Orthorhombic CsScTe2 from first principles

CsScTe2 was modelled from CsGaSe2 (C2) by replacing Se by Te, then replacing Ga by Sc.

How was it computed?
PBEsol: plane-wave DFT (our DFT code), gave the structure
HSE06: hybrid DFT (VASP), at the PBEsol geometry
PET-OMAD-S: machine-learned potential, relaxed for itself
r2SCAN: meta-GGA DFT (our DFT code), relaxed for itself

Computing times, on virtual CPUs of a shared AMD EPYC server
Method | k-points | One run
PBEsol (our DFT code) | 4×4×4 | 47 s on 1 CPU
r2SCAN (our DFT code) | 4×4×4 | 73 s on 1 CPU
B3PW91 (VASP) | 2×2×2 | not given
HSE06 (VASP) | 2×2×2 | not given
PET-OMAD-S | n/a | under 1 s on 1 CPU
One run is the wall time to compute the 8-atom cell from scratch, at fixed geometry with those k-points, plus any analysis of its bands, orbitals and charges, which differs between methods.

Spin-orbit coupling is left out of the properties listed below, though the crystal holds Te.

What does the calculation predict?
Property | Method and value
Band gap (eV) | PBEsol gives 1.41, HSE06 gives 2.32, r2SCAN gives 1.81
Formation energy (eV/atom) | PBEsol gives −1.111, PET-OMAD-S gives −1.114, r2SCAN gives −1.384
Volume per atom (Å³) | PBEsol gives 47.48, PET-OMAD-S gives 48.12, r2SCAN gives 50.36
Bulk modulus (GPa) | PBEsol gives 7, r2SCAN gives 6
Harmonic-mean electron mass (m_e) | PBEsol gives 1.831
Harmonic-mean hole mass (m_e) | PBEsol gives 1.57
Long-wavelength refractive index | PBEsol gives 2.15, r2SCAN gives 2.00
Shear modulus (GPa) | PBEsol gives 3, r2SCAN gives 3

In PBEsol the gap is indirect; the valence edge is mainly Te p; the conduction edge is mainly Sc d.

What is known of its stability?
At 0 K, PBEsol finds a vibration that is very soft or unstable.

Where are the atoms?
data_CsScTe2
_symmetry_space_group_name_H-M 'Ama2'
_symmetry_Int_Tables_number 40
_cell_length_a 6.979
_cell_length_b 14.172
_cell_length_c 7.682
_cell_angle_alpha 90
_cell_angle_beta 90
_cell_angle_gamma 90
loop_
_atom_site_label
_atom_site_fract_x
_atom_site_fract_y
_atom_site_fract_z
Sc1 0 0 0.3866
Te1 0.25 0.0973 0.1747
Te2 0.25 0.3774 0.0514
Cs1 0.75 0.2009 0.0295